Relaxed structures from a DFT study of interstitial Ru in ZrO2 (P21/c)

They can include metastable forms and reference structures, such as a clean host or a free molecule. Learned potentials proposed many of the starting structures, and made any amorphous part.

A periodic cell (O96RuZr48, charge +2), relaxed in r2SCAN:
145
Lattice="-4.2916 10.4506 -5.2504 -4.2916 -10.4506 -5.2504 -6.8758 0 10.5295" pbc="T T T"
Zr -7.804 0.182 -8.938
O -8.815 -1.342 -7.749
O -6.901 -4.313 -7.084
O -6.922 0.875 -7.098
Zr -10.385 -0.213 -6.766
Zr -8.094 2.397 -6.371
Zr -8.118 -2.833 -6.349
O -6.371 3.495 -6.072
O -6.415 -1.715 -6.008
O -4.512 -9.175 -5.367
O -4.536 -3.964 -5.354
O -9.665 1.273 -5.403
O -4.512 1.277 -5.419
O -4.52 6.516 -5.376
O -9.213 -1.269 -5.142
O -7.326 1.728 -4.468
O -7.365 -3.492 -4.436
O -7.374 6.964 -4.436
Zr -5.646 -7.609 -4.158
Zr -10.762 -2.418 -4.173
Zr -5.617 2.839 -4.16
Zr -5.629 -2.406 -4.124
Zr -5.662 8.048 -4.147
Zr -8.495 0.215 -3.775
Zr -8.542 -5.01 -3.734
Zr -3.41 -5.005 -3.726
Zr -3.385 0.222 -3.728
Zr -8.542 5.431 -3.732
Zr -3.39 5.445 -3.729
O -12.017 -0.931 -3.473
O -6.81 -6.087 -3.441
O -6.804 -0.886 -3.421
O -6.809 4.344 -3.45
O -4.989 -9.102 -2.752
O -4.964 1.346 -2.757
O -10.065 1.35 -2.831
O -10.111 -3.887 -2.74
O -4.968 -3.887 -2.73
O -4.959 6.569 -2.747
O -4.484 -6.573 -2.522
O -9.625 -1.361 -2.529
O -4.484 -1.343 -2.499
O -9.635 3.879 -2.52
O -4.476 3.889 -2.519
O -12.896 1.011 -1.949
O -2.642 -4.357 -1.805
O -7.785 -4.333 -1.806
O -7.782 0.885 -1.831
O -2.644 0.876 -1.809
O -7.787 6.093 -1.825
Zr -11.176 -0.145 -1.745
Zr -6.047 -5.446 -1.527
Zr -6.055 -0.213 -1.519
Zr -6.054 5.015 -1.537
Zr -8.945 -2.845 -1.111
Zr -3.825 -2.829 -1.105
Zr -8.932 2.416 -1.141
Zr -3.83 2.398 -1.109
Zr -8.97 7.611 -1.109
O -7.252 -6.949 -0.831
O -7.277 -1.7 -0.781
O -2.099 -1.747 -0.827
O -7.236 3.497 -0.815
O -2.098 3.493 -0.816
O -7.242 8.701 -0.83
O -12.506 -1.425 -0.638
O -10.579 1.349 -0.247
O -5.41 -3.958 -0.111
O -10.551 -3.924 -0.102
O -5.405 1.277 -0.117
O -10.549 6.512 -0.097
O -5.393 6.495 -0.123
O -10.072 -6.477 0.118
O -4.91 -6.495 0.098
O -4.925 -1.272 0.117
O -10.05 3.996 0.115
O -4.917 3.962 0.111
O -10.192 -1.18 0.198
Ru -11.849 0.077 0.723
O -8.197 -8.741 0.753
O -8.231 -3.474 0.818
O -13.285 1.577 0.802
O -3.078 1.748 0.81
O -8.223 1.751 0.8
O -8.192 6.938 0.779
Zr -6.485 -7.618 1.06
Zr -6.466 -2.416 1.106
Zr -6.479 2.847 1.107
Zr -11.614 2.964 1.092
Zr -11.614 -2.537 1.183
Zr -9.37 -5.026 1.539
Zr -4.261 0.224 1.515
Zr -9.383 5.49 1.539
Zr -9.275 0.219 1.58
O -7.671 -6.12 1.824
O -2.526 -0.856 1.792
O -7.692 4.344 1.844
O -7.654 -0.913 1.867
O -12.85 4.343 1.851
O -12.987 -1.075 1.961
O -11.077 1.254 2.329
O -5.827 -3.892 2.515
O -5.851 1.347 2.513
O -10.966 6.575 2.543
O -10.95 -3.94 2.561
O -5.339 -1.346 2.748
O -5.351 3.892 2.738
O -10.492 -6.577 2.754
O -10.531 -1.391 2.831
O -10.498 3.864 2.753
O -10.498 9.128 2.762
O -8.62 -4.334 3.443
O -3.52 0.877 3.425
O -8.587 6.229 3.418
O -8.674 0.885 3.468
Zr -6.906 -5.429 3.731
Zr -6.915 5.027 3.726
Zr -12.076 -5.452 3.764
Zr -12.086 -0.266 3.818
Zr -6.892 -0.233 3.766
Zr -12.079 5.025 3.76
Zr -9.851 -8.053 4.129
Zr -4.689 2.4 4.137
Zr -9.817 -2.847 4.198
Zr -9.81 2.429 4.195
Zr -9.849 7.659 4.185
O -8.146 -6.906 4.495
O -8.115 -1.719 4.477
O -8.131 3.539 4.472
O -6.276 1.285 5.145
O -10.917 -6.511 5.391
O -10.944 -1.273 5.426
O -5.779 -1.264 5.367
O -10.922 3.971 5.383
O -10.971 9.178 5.402
O -9.043 6.911 6.022
O -9.074 -3.494 6.109
O -9.091 1.767 6.093
Zr -7.35 -2.389 6.38
Zr -7.356 2.855 6.377
Zr -5.15 0.249 6.752
O -8.536 -0.864 7.084
O -8.537 4.354 7.102
O -6.713 1.351 7.775
Zr -7.8 -0.217 9.003

A periodic cell (O96RuZr48, charge +4, atomic moments summing to 1.9 μB), relaxed in r2SCAN:
145
Lattice="-4.2916 10.4506 -5.2504 -4.2916 -10.4506 -5.2504 -6.8758 0 10.5295" pbc="T T T"
Zr -7.979 0.298 -8.765
O -8.803 -1.327 -7.779
O -6.925 -4.325 -7.071
O -6.982 0.873 -7.039
Zr -10.439 -0.214 -6.699
Zr -8.094 -2.811 -6.333
Zr -8.128 2.465 -6.291
O -6.365 -1.725 -6.121
O -6.369 3.498 -6.062
O -4.537 -3.947 -5.359
O -4.615 -9.121 -5.302
O -9.683 1.264 -5.313
O -4.54 1.284 -5.343
O -4.502 6.571 -5.349
O -9.207 -1.263 -5.168
O -7.362 -3.455 -4.427
O -7.346 1.793 -4.404
O -7.385 7.013 -4.371
Zr -10.762 -2.464 -4.191
Zr -5.603 -2.402 -4.155
Zr -5.699 -7.573 -4.148
Zr -5.596 2.865 -4.132
Zr -5.712 8.011 -4.101
Zr -8.451 0.215 -3.782
Zr -8.551 -5.012 -3.724
Zr -3.4 -4.989 -3.706
Zr -3.387 0.229 -3.714
Zr -8.561 5.422 -3.699
Zr -3.37 5.471 -3.731
O -6.73 -0.827 -3.49
O -6.807 -6.044 -3.442
O -11.909 -0.872 -3.442
O -6.796 4.386 -3.449
O -10.123 -3.906 -2.721
O -4.953 -3.86 -2.718
O -10.087 1.328 -2.701
O -4.957 1.362 -2.719
O -4.962 6.579 -2.721
O -5.109 -9.019 -2.637
O -9.49 -1.43 -2.594
O -4.475 -6.544 -2.511
O -4.438 -1.34 -2.501
O -9.636 3.872 -2.51
O -4.465 3.906 -2.511
O -7.791 -4.406 -1.789
O -2.62 -4.325 -1.785
O -7.815 0.81 -1.795
O -2.629 0.883 -1.791
O -7.802 6.066 -1.782
Zr -10.912 -0.297 -1.716
O -12.994 0.805 -1.705
Zr -6.046 -5.438 -1.507
Zr -6.035 -0.221 -1.517
Zr -6.036 5.029 -1.532
Zr -8.898 -2.877 -1.084
Zr -3.799 -2.802 -1.098
Zr -8.884 2.441 -1.13
Zr -3.846 2.405 -1.092
Zr -9.002 7.586 -1.099
O -7.212 3.439 -0.861
O -7.237 -6.995 -0.804
O -7.178 -1.786 -0.833
O -12.33 -1.711 -0.846
O -1.919 -1.743 -0.76
O -2.116 3.514 -0.817
O -7.253 8.659 -0.826
O -10.532 -3.977 -0.088
O -5.35 -3.951 -0.106
O -5.433 1.262 -0.1
O -10.554 6.45 -0.086
O -5.384 6.494 -0.109
Ru -12.884 0.001 0.024
O -10.995 1.007 0.017
O -10.061 -6.503 0.128
O -4.921 -6.493 0.127
O -9.982 -1.329 0.071
O -4.873 -1.262 0.118
O -10.095 3.881 0.117
O -4.955 3.951 0.124
O -8.19 -3.513 0.836
O -13.327 -3.436 0.824
O -8.388 1.744 0.78
O -8.227 6.953 0.83
O -8.233 -8.724 0.89
O -13.436 1.712 0.896
O -3.126 1.785 0.851
Zr -6.503 -7.639 1.102
Zr -11.527 -2.535 1.122
Zr -6.459 -2.405 1.111
Zr -6.507 2.803 1.116
Zr -11.629 2.871 1.178
Zr -9.365 -5.037 1.545
Zr -4.271 0.222 1.536
Zr -9.402 5.429 1.533
Zr -9.417 0.158 1.58
O -7.671 -6.123 1.839
O -7.676 -0.882 1.809
O -12.771 -0.805 1.753
O -2.492 -0.809 1.815
O -7.685 4.326 1.803
O -12.847 4.336 1.853
O -10.95 -3.902 2.544
O -5.841 -3.906 2.53
O -5.868 1.34 2.52
O -10.98 6.557 2.538
O -11.003 1.36 2.579
O -10.538 -1.362 2.746
O -5.349 -1.362 2.738
O -5.353 3.86 2.737
O -10.471 9.092 2.72
O -10.523 -6.548 2.753
O -10.492 3.895 2.76
O -8.627 6.116 3.445
O -8.657 -4.385 3.482
O -8.672 0.846 3.461
O -3.576 0.828 3.509
Zr -6.936 -5.469 3.75
Zr -6.918 -0.228 3.733
Zr -6.905 4.99 3.725
Zr -12.108 -5.413 3.753
Zr -12.048 -0.172 3.807
Zr -12.071 5.023 3.765
Zr -9.845 7.581 4.12
Zr -9.946 -7.914 4.176
Zr -9.819 -2.839 4.192
Zr -9.827 2.402 4.178
Zr -4.703 2.403 4.174
O -8.092 3.474 4.439
O -8.145 -7.015 4.474
O -8.096 -1.757 4.451
O -6.265 1.25 5.165
O -10.481 9.444 5.282
O -10.941 -6.472 5.385
O -5.766 -1.283 5.363
O -10.917 -1.249 5.383
O -10.919 4.001 5.384
O -9.091 -3.472 6.11
O -9.086 1.758 6.098
Zr -7.356 -2.401 6.371
Zr -7.363 2.84 6.357
Zr -5.135 0.173 6.742
O -8.51 -0.846 7.088
O -8.525 4.386 7.067
O -6.643 1.363 7.803
Zr -7.765 -0.157 8.969

A periodic cell (O96RuZr48), relaxed in r2SCAN:
145
Lattice="-4.2916 10.4506 -5.2504 -4.2916 -10.4506 -5.2504 -6.8758 0 10.5295" pbc="T T T"
Zr -7.873 0.151 -8.91
O -8.827 -1.373 -7.736
O -6.914 -4.356 -7.072
O -6.982 0.816 -7.017
Zr -10.38 -0.219 -6.741
Zr -8.093 -2.842 -6.352
Zr -8.1 2.395 -6.363
O -6.358 -1.761 -6.086
O -6.348 3.465 -6.097
O -4.516 -3.951 -5.385
O -9.668 1.262 -5.36
O -4.518 1.271 -5.373
O -4.523 6.472 -5.369
O -4.648 -9.176 -5.334
O -9.192 -1.274 -5.152
O -4.19 9.104 -5.116
O -7.347 -3.481 -4.431
O -7.333 1.764 -4.437
O -7.39 6.941 -4.446
Zr -5.632 -7.618 -4.153
Zr -10.752 -2.426 -4.166
Zr -5.598 -2.408 -4.165
Zr -5.597 2.839 -4.158
Zr -5.686 8.017 -4.141
Zr -8.468 0.213 -3.78
Zr -8.526 -5.013 -3.725
Zr -3.353 -5.012 -3.745
Zr -3.376 0.216 -3.731
Zr -8.549 5.422 -3.721
Zr -3.364 5.451 -3.745
O -11.912 -0.885 -3.452
O -6.755 -0.861 -3.475
O -6.8 -6.088 -3.446
O -6.798 4.35 -3.45
O -4.952 -3.895 -2.756
O -10.035 1.338 -2.783
O -5.053 -9.074 -2.693
O -10.106 -3.897 -2.732
O -4.951 1.346 -2.748
O -4.949 6.556 -2.746
O -9.527 -1.396 -2.565
O -4.45 -6.571 -2.532
O -4.463 -1.356 -2.526
O -9.627 3.87 -2.509
O -4.462 3.885 -2.523
O -12.8 0.959 -1.853
O -7.77 -4.383 -1.802
O -2.632 -4.374 -1.813
O -7.759 0.85 -1.818
O -2.64 0.863 -1.806
O -7.777 6.089 -1.81
Zr -10.996 -0.198 -1.652
Zr -6.034 -5.46 -1.534
Zr -6.03 -0.227 -1.526
Zr -6.032 5.011 -1.535
Zr -8.933 -2.859 -1.098
Zr -3.832 -2.851 -1.119
Zr -8.899 2.411 -1.107
Zr -3.814 2.395 -1.104
Zr -8.974 7.6 -1.094
O -7.227 -6.981 -0.818
O -7.203 -1.767 -0.83
O -2.133 -1.758 -0.838
O -12.378 -1.671 -0.802
O -7.194 3.494 -0.806
O -2.09 3.492 -0.831
O -7.239 8.683 -0.816
O -10.538 -3.957 -0.099
O -5.407 -3.978 -0.114
O -10.386 1.286 -0.146
O -5.389 1.263 -0.116
O -10.548 6.492 -0.095
O -5.38 6.49 -0.118
O -10.052 -6.5 0.134
O -4.9 -6.508 0.11
O -9.976 -1.296 0.08
O -4.904 -1.277 0.117
Ru -12.789 0.203 0.096
O -10.04 3.966 0.118
O -4.886 3.964 0.113
O -8.197 -8.731 0.818
O -13.344 -3.456 0.83
O -8.202 -3.505 0.83
O -8.16 1.747 0.838
O -3.094 1.764 0.835
O -8.206 6.95 0.821
O -13.513 1.92 1.008
Zr -6.478 -7.626 1.094
Zr -11.58 -2.395 1.102
Zr -6.472 -2.408 1.108
Zr -11.623 2.807 1.11
Zr -6.457 2.839 1.12
Zr -9.388 -5.024 1.546
Zr -9.372 0.222 1.514
Zr -4.252 0.217 1.523
Zr -9.396 5.44 1.539
O -7.66 -6.113 1.826
O -7.652 -0.879 1.81
O -2.523 -0.861 1.808
O -12.762 4.407 1.802
O -7.658 4.359 1.826
O -12.883 -0.896 1.877
O -10.957 -3.878 2.521
O -5.823 -3.897 2.525
O -10.961 1.336 2.532
O -5.82 1.345 2.528
O -10.961 6.583 2.539
O -5.338 -1.358 2.75
O -10.5 -1.336 2.726
O -10.489 -6.587 2.764
O -10.469 3.87 2.751
O -5.328 3.88 2.752
O -10.47 9.117 2.779
O -8.647 -4.372 3.472
O -3.525 0.847 3.467
O -8.632 0.865 3.451
O -8.635 6.124 3.467
Zr -12.06 -5.446 3.742
Zr -6.903 -0.221 3.737
Zr -12.056 4.999 3.738
Zr -6.913 5.005 3.741
Zr -6.913 -5.466 3.752
Zr -12.071 -0.205 3.76
Zr -9.854 -8.064 4.231
Zr -9.82 -2.825 4.158
Zr -9.812 2.39 4.164
Zr -4.678 2.392 4.163
Zr -9.849 7.628 4.184
O -8.085 -1.742 4.443
O -8.095 -6.996 4.464
O -8.078 3.473 4.454
O -6.245 1.26 5.169
O -10.934 -6.478 5.372
O -10.911 -1.261 5.37
O -5.757 -1.272 5.388
O -10.9 3.952 5.383
O -9.08 -3.455 6.089
O -9.064 1.737 6.095
Zr -7.339 -2.391 6.375
Zr -7.327 2.817 6.386
Zr -5.097 0.207 6.794
O -8.512 -0.865 7.083
O -8.509 4.36 7.064
O -6.653 1.319 7.819
Zr -7.789 -0.23 9.025

A periodic cell (O96RuZr48, charge -2), relaxed in r2SCAN:
145
Lattice="-4.2916 10.4506 -5.2504 -4.2916 -10.4506 -5.2504 -6.8758 0 10.5295" pbc="T T T"
Zr -7.662 0.248 -8.991
O -8.772 -1.34 -7.758
O -6.944 -4.362 -7.051
O -6.921 0.896 -7.067
Zr -10.343 -0.217 -6.771
Zr -8.107 -2.824 -6.348
Zr -8.102 2.414 -6.344
O -6.381 -1.728 -6.084
O -6.401 3.513 -6.004
O -4.554 -9.183 -5.361
O -4.578 -3.962 -5.389
O -9.68 1.271 -5.366
O -4.548 1.295 -5.367
O -4.541 6.497 -5.331
O -9.213 -1.27 -5.132
O -7.365 -3.466 -4.424
O -7.366 1.746 -4.419
O -7.368 6.986 -4.422
Zr -5.61 -2.389 -4.157
Zr -5.621 8.05 -4.151
Zr -5.644 -7.624 -4.15
Zr -10.801 -2.408 -4.144
Zr -5.632 2.856 -4.146
Zr -8.547 -4.998 -3.722
Zr -3.476 -5.045 -3.715
Zr -8.539 0.21 -3.724
Zr -3.405 0.248 -3.726
Zr -8.55 5.445 -3.714
Zr -3.402 5.452 -3.733
O -6.799 -0.875 -3.454
O -6.816 -6.078 -3.45
O -11.953 -0.87 -3.446
O -6.807 4.377 -3.43
O -4.96 -9.106 -2.741
O -10.123 -3.88 -2.73
O -5.033 -3.852 -2.706
O -10.121 1.328 -2.74
O -4.977 1.356 -2.733
O -4.97 6.579 -2.725
O -9.605 3.857 -2.553
O -4.547 -6.578 -2.494
O -9.633 -1.349 -2.503
O -4.466 -1.331 -2.52
O -4.483 3.892 -2.51
O -7.813 -4.365 -1.79
O -2.665 -4.374 -1.789
O -12.98 0.777 -1.782
O -7.777 0.832 -1.814
O -2.664 0.879 -1.781
O -7.792 6.091 -1.789
Zr -6.076 -5.437 -1.505
Zr -11.202 -0.217 -1.507
Zr -6.051 -0.225 -1.522
Zr -6.06 5.009 -1.512
Zr -8.976 -2.826 -1.089
Zr -3.815 -2.837 -1.111
Zr -8.957 2.388 -1.117
Zr -3.844 2.401 -1.093
Zr -8.983 7.607 -1.066
O -12.259 3.229 -1.021
O -7.241 -6.982 -0.818
O -12.347 -1.759 -0.796
O -7.227 -1.753 -0.815
O -2.068 -1.752 -0.84
O -7.175 3.431 -0.846
O -2.117 3.484 -0.824
O -7.24 8.699 -0.825
O -10.54 -3.957 -0.093
O -5.398 -3.957 -0.093
O -10.502 1.231 -0.108
O -5.39 1.252 -0.101
O -5.395 6.495 -0.107
O -10.062 -6.494 0.123
O -4.917 -6.486 0.111
O -10.041 -1.278 0.14
O -4.908 -1.277 0.123
O -9.831 3.879 0.054
O -4.906 3.965 0.127
O -8.225 -8.7 0.846
O -8.212 -3.477 0.814
O -13.36 1.722 0.783
O -8.178 1.7 0.817
O -3.086 1.75 0.836
O -8.233 6.955 0.825
O -13.365 -3.473 0.873
Zr -11.583 2.889 1.018
Zr -6.483 -7.613 1.114
Zr -11.622 -2.39 1.134
Zr -6.484 -2.402 1.122
Zr -6.491 2.831 1.114
Zr -9.403 -4.994 1.533
Zr -9.395 0.228 1.544
Zr -4.256 0.211 1.536
Zr -9.469 5.407 1.561
O -7.669 -6.078 1.774
O -12.811 -0.86 1.825
O -7.661 -0.882 1.834
O -2.508 -0.857 1.8
O -7.669 4.328 1.826
O -13.046 4.077 1.994
O -10.991 -3.878 2.533
O -5.817 -3.882 2.538
O -5.82 1.342 2.53
O -10.949 1.356 2.532
O -5.328 3.876 2.749
O -10.87 6.712 2.667
O -10.484 -6.549 2.756
O -10.486 -1.345 2.77
O -5.332 -1.349 2.759
O -10.453 3.87 2.8
O -8.635 -4.295 3.396
O -8.636 0.867 3.474
O -3.5 0.865 3.462
O -8.624 6.093 3.49
Zr -12.075 -5.451 3.748
Zr -6.945 -5.493 3.744
Zr -12.063 -0.192 3.737
Zr -6.911 -0.221 3.75
Zr -12.068 5.012 3.706
Zr -6.926 5.004 3.732
Zr -9.814 -8.07 4.154
Zr -9.835 -2.818 4.187
Zr -9.836 2.395 4.17
Zr -4.687 2.396 4.166
Zr -9.81 7.645 4.215
O -8.093 -1.734 4.468
O -8.088 3.471 4.451
O -6.309 -3.919 5.172
O -6.263 1.275 5.16
O -10.97 -6.533 5.364
O -5.755 -1.25 5.388
O -10.954 -1.217 5.37
O -10.923 3.964 5.39
O -10.922 9.194 5.406
Ru -7.918 -4.889 6.147
O -9.099 1.777 6.113
O -9.294 -3.204 6.217
Zr -7.36 -2.304 6.438
Zr -7.346 2.846 6.371
Zr -5.111 0.222 6.798
O -8.514 -0.747 7.087
O -8.532 4.367 7.075
O -6.686 1.38 7.793
O -6.206 -1.278 8.039
Zr -7.786 -0.189 9.022

A periodic cell (O96RuZr48, charge -1, atomic moments summing to 0.9 μB), relaxed in r2SCAN:
145
Lattice="-4.2916 10.4506 -5.2504 -4.2916 -10.4506 -5.2504 -6.8758 0 10.5295" pbc="T T T"
Zr -7.653 0.241 -8.998
O -8.762 -1.34 -7.768
O -6.927 -4.354 -7.065
O -6.914 0.895 -7.073
Zr -10.333 -0.217 -6.784
Zr -8.099 -2.824 -6.358
Zr -8.103 2.403 -6.353
O -6.373 -1.728 -6.088
O -6.398 3.5 -6.007
O -4.54 -9.174 -5.367
O -4.563 -3.959 -5.385
O -9.674 1.269 -5.377
O -4.539 1.296 -5.374
O -4.529 6.492 -5.37
O -9.202 -1.27 -5.142
O -7.355 -3.469 -4.433
O -7.361 1.742 -4.425
O -7.35 6.99 -4.433
Zr -5.634 -7.617 -4.152
Zr -10.786 -2.407 -4.152
Zr -5.607 -2.383 -4.167
Zr -5.605 8.057 -4.163
Zr -5.624 2.842 -4.14
Zr -8.54 -4.996 -3.727
Zr -3.485 -5.022 -3.685
Zr -8.528 0.202 -3.734
Zr -3.401 0.253 -3.736
Zr -8.524 5.447 -3.736
Zr -3.387 5.451 -3.74
O -6.807 -6.075 -3.452
O -11.949 -0.874 -3.451
O -6.789 -0.877 -3.457
O -6.789 4.376 -3.444
O -10.104 1.324 -2.752
O -4.95 -9.101 -2.748
O -10.121 -3.881 -2.735
O -5.02 -3.851 -2.711
O -4.966 1.352 -2.736
O -4.956 6.578 -2.745
O -9.582 3.849 -2.564
O -4.535 -6.569 -2.497
O -9.625 -1.355 -2.509
O -4.454 -1.331 -2.531
O -4.468 3.889 -2.514
O -7.809 -4.363 -1.793
O -2.66 -4.387 -1.784
O -12.942 0.831 -1.804
O -7.762 0.821 -1.821
O -2.65 0.878 -1.788
O -7.779 6.088 -1.804
Zr -6.074 -5.434 -1.505
Zr -11.198 -0.223 -1.519
Zr -6.037 -0.233 -1.526
Zr -6.046 5.008 -1.52
Zr -8.973 -2.83 -1.09
Zr -3.802 -2.826 -1.115
Zr -8.932 2.368 -1.129
Zr -3.826 2.403 -1.097
Zr -8.956 7.615 -1.09
O -2.056 -1.747 -0.854
O -12.309 3.347 -0.933
O -7.162 3.429 -0.856
O -7.233 -6.978 -0.823
O -12.372 -1.753 -0.809
O -7.223 -1.759 -0.817
O -2.093 3.486 -0.827
O -7.226 8.703 -0.834
O -10.541 -3.959 -0.099
O -5.384 -3.955 -0.105
O -10.501 1.239 -0.12
O -5.374 1.25 -0.109
O -5.385 6.496 -0.116
O -9.825 3.87 0.031
O -10.051 -6.488 0.125
O -4.907 -6.487 0.101
O -10.051 -1.279 0.129
O -4.895 -1.279 0.111
O -4.893 3.963 0.123
O -8.207 -8.701 0.825
O -13.369 -3.475 0.837
O -8.212 -3.48 0.835
O -13.339 1.708 0.779
O -8.169 1.697 0.805
O -3.072 1.755 0.83
O -8.219 6.956 0.81
Zr -11.566 2.875 1.035
Zr -6.467 -7.621 1.099
Zr -11.627 -2.395 1.12
Zr -6.474 -2.401 1.109
Zr -6.476 2.826 1.101
Zr -9.391 -5.005 1.546
Zr -9.388 0.224 1.533
Zr -4.24 0.212 1.523
Zr -9.43 5.393 1.525
O -7.649 -6.088 1.788
O -12.807 -0.87 1.823
O -7.654 -0.88 1.821
O -2.494 -0.857 1.786
O -7.66 4.321 1.819
O -13.038 4.088 1.979
O -10.971 -3.875 2.531
O -5.8 -3.887 2.513
O -5.809 1.341 2.518
O -10.941 1.351 2.527
O -10.971 6.64 2.545
O -5.323 -1.348 2.742
O -5.327 3.879 2.747
O -10.484 -6.556 2.755
O -10.48 -1.345 2.76
O -10.464 3.871 2.793
O -10.485 9.148 2.765
O -3.49 0.866 3.448
O -8.64 -4.356 3.477
O -8.625 0.873 3.461
O -8.649 6.093 3.452
Zr -6.862 -5.486 3.709
Zr -12.065 -5.446 3.745
Zr -12.057 -0.195 3.73
Zr -6.897 -0.209 3.727
Zr -12.077 4.974 3.742
Zr -6.916 5.006 3.727
Zr -9.813 -8.065 4.161
Zr -9.836 -2.813 4.178
Zr -9.822 2.393 4.165
Zr -4.678 2.397 4.154
Zr -9.818 7.625 4.168
O -8.085 3.484 4.448
O -8.087 -1.731 4.45
O -6.271 -3.918 5.129
O -6.254 1.284 5.15
O -10.943 -6.504 5.378
O -10.943 -1.216 5.36
O -5.749 -1.235 5.368
O -10.926 3.962 5.388
O -10.91 9.192 5.386
Ru -7.856 -4.871 6.149
O -9.091 1.782 6.105
O -9.292 -3.201 6.219
Zr -7.358 -2.259 6.395
Zr -7.337 2.847 6.367
Zr -5.091 0.237 6.786
O -8.495 -0.729 7.07
O -8.522 4.371 7.069
O -6.67 1.372 7.784
Zr -7.772 -0.182 9.014

A periodic cell (O96RuZr48, charge +1, atomic moments summing to 1 μB), relaxed in r2SCAN:
145
Lattice="-4.2916 10.4506 -5.2504 -4.2916 -10.4506 -5.2504 -6.8758 0 10.5295" pbc="T T T"
Zr -7.894 0.205 -8.82
O -8.834 -1.345 -7.721
O -6.921 -4.344 -7.065
O -6.983 0.857 -7.009
Zr -10.41 -0.216 -6.716
Zr -8.106 -2.835 -6.337
Zr -8.125 2.426 -6.324
O -6.379 -1.739 -6.068
O -6.372 3.485 -6.067
O -4.53 -3.949 -5.372
O -4.533 1.271 -5.366
O -4.538 6.488 -5.362
O -4.599 -9.165 -5.312
O -9.683 1.268 -5.341
O -9.205 -1.268 -5.142
O -7.359 -3.475 -4.422
O -7.346 1.773 -4.416
O -7.374 6.968 -4.421
Zr -10.762 -2.428 -4.16
Zr -5.612 -2.4 -4.151
Zr -5.652 -7.596 -4.144
Zr -5.606 2.845 -4.141
Zr -5.662 8.044 -4.139
Zr -8.477 0.217 -3.768
Zr -8.545 -5.01 -3.717
Zr -3.385 -4.999 -3.726
Zr -3.385 0.217 -3.719
Zr -8.547 5.439 -3.708
Zr -3.379 5.452 -3.731
O -11.908 -0.862 -3.468
O -6.762 -0.851 -3.461
O -6.811 -6.076 -3.436
O -6.804 4.362 -3.438
O -10.055 1.343 -2.762
O -5.065 -9.054 -2.668
O -10.123 -3.896 -2.722
O -4.963 -3.88 -2.737
O -4.956 1.35 -2.733
O -4.957 6.575 -2.735
O -9.532 -1.398 -2.565
O -4.474 -6.555 -2.509
O -4.465 -1.348 -2.51
O -9.641 3.874 -2.496
O -4.472 3.89 -2.509
O -7.786 -4.376 -1.796
O -2.635 -4.354 -1.805
O -7.79 0.843 -1.794
O -12.833 0.932 -1.842
O -2.635 0.873 -1.795
O -7.794 6.089 -1.793
Zr -10.995 -0.207 -1.665
Zr -6.052 -5.442 -1.514
Zr -6.044 -0.222 -1.514
Zr -6.051 5.01 -1.524
Zr -8.945 -2.856 -1.088
Zr -3.824 -2.832 -1.1
Zr -8.937 2.406 -1.091
Zr -3.825 2.398 -1.094
Zr -8.991 7.606 -1.09
O -12.343 -1.776 -0.872
O -7.239 -6.974 -0.808
O -7.211 -1.766 -0.822
O -2.09 -1.749 -0.817
O -7.226 3.482 -0.809
O -2.096 3.499 -0.816
O -7.252 8.679 -0.814
O -10.543 -3.966 -0.091
O -5.394 -3.963 -0.104
O -10.522 1.28 -0.117
O -5.402 1.267 -0.105
O -10.558 6.492 -0.091
O -5.392 6.492 -0.108
Ru -12.875 0.009 0.026
O -10.068 -6.501 0.141
O -4.914 -6.493 0.127
O -9.997 -1.287 0.08
O -4.905 -1.268 0.124
O -10.058 3.964 0.131
O -4.913 3.961 0.123
O -8.216 -8.715 0.834
O -13.359 -3.472 0.819
O -8.209 -3.5 0.834
O -8.217 1.748 0.835
O -3.094 1.765 0.84
O -8.222 6.963 0.834
O -13.427 1.788 0.929
Zr -6.491 -7.616 1.105
Zr -11.604 -2.42 1.096
Zr -6.481 -2.399 1.113
Zr -6.483 2.832 1.12
Zr -11.607 2.861 1.142
Zr -9.398 -5.015 1.547
Zr -9.4 0.211 1.524
Zr -4.262 0.221 1.533
Zr -9.397 5.448 1.541
O -7.676 -6.108 1.835
O -7.671 -0.873 1.814
O -2.517 -0.844 1.813
O -12.815 4.363 1.833
O -7.671 4.354 1.826
O -12.927 -0.926 1.887
O -10.972 -3.876 2.527
O -5.833 -3.891 2.529
O -11.001 1.337 2.523
O -5.841 1.347 2.529
O -10.983 6.573 2.538
O -10.524 -1.334 2.728
O -10.501 -6.575 2.771
O -5.351 -1.351 2.753
O -10.49 3.879 2.761
O -5.343 3.879 2.756
O -10.472 9.115 2.778
O -8.659 -4.362 3.472
O -8.665 0.861 3.455
O -3.543 0.852 3.479
O -8.656 6.093 3.466
Zr -6.921 -0.217 3.739
Zr -6.92 4.999 3.746
Zr -6.926 -5.452 3.751
Zr -12.075 -5.437 3.752
Zr -12.076 -0.207 3.768
Zr -12.076 5.004 3.758
Zr -9.867 -8.03 4.205
Zr -9.834 -2.822 4.164
Zr -9.828 2.39 4.174
Zr -4.694 2.4 4.17
Zr -9.866 7.592 4.159
O -8.113 -6.978 4.481
O -8.102 -1.739 4.451
O -8.094 3.471 4.457
O -6.261 1.261 5.17
O -10.931 -6.484 5.389
O -10.921 -1.26 5.379
O -5.773 -1.271 5.386
O -10.915 3.96 5.391
O -10.956 9.17 5.417
O -9.088 -3.47 6.092
O -9.08 1.739 6.098
Zr -7.355 -2.389 6.376
Zr -7.348 2.822 6.385
Zr -5.107 0.207 6.782
O -8.517 -0.862 7.094
O -8.523 4.362 7.077
O -6.657 1.333 7.82
Zr -7.782 -0.212 9.025
